Relaxed structures: SnGeSe4

Films of SnGeSe4 with (101) faces were cut to different thicknesses. Each has the bulk's composition, and bare surfaces. Indices refer to the conventional cell of the ordered crystal (P-42c). The in-plane lattice was held at the bulk's, and all atoms relaxed.

SnGeSe4 (P-42c), relaxed in r2SCAN+D3(BJ):
{"group": "P-42c", "cell": {"a": 5.857, "c": 9.98}, "sites": [["Ge", "2b", 0, 0.5, 0.75], ["Se", "8n", 0.2607, 0.2759, 0.6258], ["Sn", "2e", 0, 0, 0]]}

The (101) surface of SnGeSe4 (P-42c), 5.0 Å film, relaxed in HSE06:
12
Lattice="11.5512 0 0 0 6.0291 0 0 0 16.9355" pbc="T T F"
Se 5.208 1.655 6.956
Se 7.68 4.368 6.964
Se 10.699 1.206 7.078
Se 2.172 4.83 7.07
Ge 0.663 0.003 8.468
Sn 3.931 0 8.463
Sn 8.946 0 8.473
Ge 6.439 3.012 8.468
Se 2.178 1.206 9.857
Se 10.706 4.83 9.865
Se 7.67 1.655 9.979
Se 5.198 4.368 9.972

The (101) surface of SnGeSe4 (P-42c), 5.0 Å film, relaxed in PBEsol:
12
Lattice="11.5208 0 0 0 5.8375 0 0 0 16.9355" pbc="T T F"
Se 5.189 1.605 6.924
Se 7.657 4.23 6.925
Se 10.681 1.239 7.084
Se 2.161 4.601 7.082
Ge 0.661 0.001 8.468
Sn 3.903 0 8.467
Sn 8.941 0 8.469
Ge 6.422 2.918 8.468
Se 2.162 1.239 9.852
Se 10.683 4.601 9.853
Se 7.655 1.605 10.012
Se 5.186 4.23 10.01

The (101) surface of SnGeSe4 (P-42c), 5.0 Å film, relaxed in r2SCAN:
12
Lattice="11.5646 0 0 0 5.9828 0 0 0 16.9355" pbc="T T F"
Se 5.211 1.648 6.946
Se 7.688 4.33 6.951
Se 10.718 1.223 7.082
Se 2.17 4.764 7.077
Ge 0.664 0.002 8.468
Sn 3.93 0 8.465
Sn 8.963 0 8.471
Ge 6.446 2.99 8.468
Se 2.175 1.223 9.853
Se 10.722 4.764 9.858
Se 7.682 1.648 9.989
Se 5.204 4.33 9.985

The (101) surface of SnGeSe4 (P-42c), 10.1 Å film, relaxed in HSE06:
24
Lattice="11.5512 0 0 0 6.0291 0 0 0 21.968" pbc="T T F"
Se 5.659 1.617 6.018
Se 1.953 5.08 6.762
Se 8.457 4.228 7.13
Sn 4.138 0.175 7.529
Ge 6.587 2.932 7.799
Se 10.701 1.217 8.532
Ge 1.184 0.043 8.806
Se 2.832 1.729 9.042
Se 5.138 4.353 9.018
Sn 8.715 5.778 9.19
Se 6.956 1.55 9.667
Se 1.148 4.457 10.575
Se 8.763 4.457 11.393
Se 2.955 1.55 12.301
Sn 1.196 5.778 12.778
Se 7.079 1.729 12.926
Se 4.773 4.353 12.95
Ge 8.728 0.043 13.162
Se 10.761 1.217 13.437
Ge 3.324 2.932 14.169
Sn 5.774 0.175 14.439
Se 1.455 4.228 14.838
Se 7.958 5.08 15.206
Se 4.252 1.617 15.95

The (101) surface of SnGeSe4 (P-42c), 10.1 Å film, relaxed in PBEsol:
24
Lattice="11.5208 0 0 0 5.8375 0 0 0 21.968" pbc="T T F"
Se 5.658 1.529 6.01
Se 1.895 4.919 6.76
Se 8.442 4.09 7.142
Sn 4.088 0.175 7.543
Ge 6.569 2.805 7.827
Se 10.648 1.273 8.602
Ge 1.158 0.07 8.827
Se 2.824 1.776 9.068
Se 5.083 4.183 9.072
Sn 8.705 5.571 9.247
Se 6.913 1.5 9.762
Se 1.128 4.215 10.533
Se 8.757 4.215 11.435
Se 2.973 1.5 12.206
Sn 1.18 5.571 12.721
Se 7.062 1.776 12.9
Se 4.802 4.183 12.896
Ge 8.727 0.07 13.141
Se 10.758 1.273 13.366
Ge 3.316 2.805 14.141
Sn 5.797 0.175 14.425
Se 1.443 4.09 14.826
Se 7.99 4.919 15.208
Se 4.227 1.529 15.958

The (101) surface of SnGeSe4 (P-42c), 10.1 Å film, relaxed in r2SCAN:
24
Lattice="11.5646 0 0 0 5.9828 0 0 0 21.968" pbc="T T F"
Se 5.676 1.604 6.013
Se 1.926 5.022 6.746
Se 8.462 4.198 7.134
Sn 4.124 0.164 7.507
Ge 6.591 2.905 7.817
Se 10.714 1.243 8.563
Ge 1.175 0.044 8.798
Se 2.828 1.734 9.021
Se 5.125 4.318 9.03
Sn 8.734 5.734 9.21
Se 6.962 1.544 9.699
Se 1.149 4.396 10.558
Se 8.774 4.396 11.41
Se 2.961 1.544 12.269
Sn 1.189 5.734 12.758
Se 7.095 1.734 12.947
Se 4.798 4.318 12.938
Ge 8.748 0.044 13.17
Se 10.774 1.243 13.405
Ge 3.332 2.905 14.151
Sn 5.799 0.164 14.461
Se 1.461 4.198 14.834
Se 7.997 5.022 15.222
Se 4.247 1.604 15.955

The (101) surface of SnGeSe4 (P-42c), 15.1 Å film, relaxed in HSE06:
36
Lattice="11.5512 0 0 0 6.0291 0 0 0 27.0006" pbc="T T F"
Se 5.884 1.493 6.268
Se 1.947 5.007 6.39
Sn 4.057 0.074 7.412
Se 8.338 4.174 7.507
Se 10.473 1.163 8.218
Ge 6.481 2.863 8.154
Ge 1.005 0.049 8.337
Se 2.552 1.815 8.467
Se 4.859 4.309 9.105
Sn 8.672 5.838 9.457
Se 6.867 1.524 10.073
Se 1.087 4.583 10.177
Se 3.189 1.746 11.593
Se 8.894 4.523 11.671
Sn 1.378 0.057 12.226
Se 5.31 4.427 12.852
Se 10.988 1.534 12.999
Ge 9.248 0.014 13.5
Ge 3.473 3.081 13.5
Se 7.509 1.534 14.002
Se 1.635 4.427 14.149
Sn 5.567 0.057 14.774
Se 9.603 4.523 15.33
Se 3.756 1.746 15.408
Se 5.858 4.583 16.824
Se 0.078 1.524 16.927
Sn 9.824 5.838 17.544
Se 2.086 4.309 17.896
Se 4.394 1.815 18.534
Ge 5.94 0.049 18.664
Se 8.024 1.163 18.783
Ge 0.465 2.863 18.846
Se 10.158 4.174 19.493
Sn 2.889 0.074 19.588
Se 4.998 5.007 20.61
Se 1.061 1.493 20.732

The (101) surface of SnGeSe4 (P-42c), 15.1 Å film, relaxed in PBEsol:
36
Lattice="11.5208 0 0 0 5.8375 0 0 0 27.0006" pbc="T T F"
Se 5.848 1.387 6.388
Se 1.853 4.806 6.426
Sn 3.951 0.044 7.499
Se 8.247 4.019 7.589
Se 10.359 1.227 8.289
Ge 6.389 2.739 8.3
Ge 0.902 0.052 8.375
Se 2.459 1.829 8.524
Se 4.729 4.141 9.264
Sn 8.605 5.659 9.552
Se 1.018 4.351 10.191
Se 6.774 1.468 10.266
Se 3.137 1.756 11.517
Se 8.88 4.286 11.717
Sn 1.336 0.066 12.212
Se 5.307 4.325 12.799
Se 10.947 1.58 13.021
Ge 9.224 0.022 13.5
Ge 3.463 2.989 13.5
Se 7.501 1.58 13.98
Se 1.62 4.325 14.201
Sn 5.591 0.066 14.788
Se 9.568 4.286 15.283
Se 3.79 1.756 15.484
Se 0.153 1.468 16.734
Se 5.909 4.351 16.81
Sn 9.843 5.659 17.449
Se 2.198 4.141 17.736
Se 4.468 1.829 18.477
Ge 6.025 0.052 18.626
Se 8.089 1.227 18.712
Ge 0.538 2.739 18.701
Se 10.201 4.019 19.412
Sn 2.976 0.044 19.502
Se 1.079 1.387 20.613
Se 5.074 4.806 20.574

The (101) surface of SnGeSe4 (P-42c), 15.1 Å film, relaxed in r2SCAN:
36
Lattice="11.5646 0 0 0 5.9828 0 0 0 27.0006" pbc="T T F"
Se 5.875 1.485 6.3
Se 1.905 4.942 6.385
Sn 4.021 0.064 7.414
Se 8.308 4.147 7.525
Se 10.462 1.191 8.247
Ge 6.454 2.844 8.201
Ge 0.966 0.04 8.337
Se 2.512 1.809 8.466
Se 4.823 4.284 9.148
Sn 8.66 5.804 9.483
Se 6.852 1.527 10.134
Se 1.049 4.517 10.175
Se 3.203 1.725 11.581
Se 8.883 4.467 11.688
Sn 1.365 0.054 12.217
Se 5.325 4.385 12.847
Se 10.991 1.549 12.982
Ge 9.259 0.02 13.5
Ge 3.477 3.049 13.5
Se 7.527 1.549 14.019
Se 1.628 4.385 14.154
Sn 5.588 0.054 14.784
Se 9.635 4.467 15.313
Se 3.75 1.725 15.419
Se 5.904 4.517 16.826
Se 0.101 1.527 16.866
Sn 9.858 5.804 17.518
Se 2.13 4.284 17.852
Se 4.441 1.809 18.534
Ge 5.987 0.04 18.664
Se 8.056 1.191 18.754
Ge 0.5 2.844 18.799
Se 10.21 4.147 19.475
Sn 2.932 0.064 19.586
Se 5.048 4.942 20.616
Se 1.078 1.485 20.701

The (101) surface of SnGeSe4 (P-42c), 15.1 Å film, relaxed in r2SCAN+D3(BJ):
36
Lattice="11.5742 0 0 0 5.857 0 0 0 27.0006" pbc="T T F"
Se 5.78 1.458 6.358
Se 1.799 4.816 6.413
Sn 3.911 0.055 7.453
Se 8.211 4.073 7.567
Se 10.392 1.214 8.298
Ge 6.36 2.789 8.274
Ge 0.865 0.028 8.374
Se 2.408 1.792 8.513
Se 4.724 4.212 9.225
Sn 8.604 5.696 9.535
Se 6.784 1.506 10.218
Se 0.939 4.374 10.205
Se 3.211 1.658 11.576
Se 8.851 4.341 11.713
Sn 1.335 0.046 12.218
Se 5.336 4.278 12.835
Se 10.987 1.559 12.968
Ge 9.267 0.027 13.5
Ge 3.48 2.968 13.5
Se 7.546 1.559 14.032
Se 1.623 4.278 14.165
Sn 5.624 0.046 14.783
Se 9.682 4.341 15.288
Se 3.748 1.658 15.424
Se 0.175 1.506 16.783
Se 6.02 4.374 16.795
Sn 9.929 5.696 17.466
Se 2.235 4.212 17.775
Se 4.551 1.792 18.488
Ge 6.094 0.028 18.627
Se 8.142 1.214 18.702
Ge 0.6 2.789 18.727
Se 10.322 4.073 19.433
Sn 3.048 0.055 19.548
Se 1.179 1.458 20.642
Se 5.16 4.816 20.588
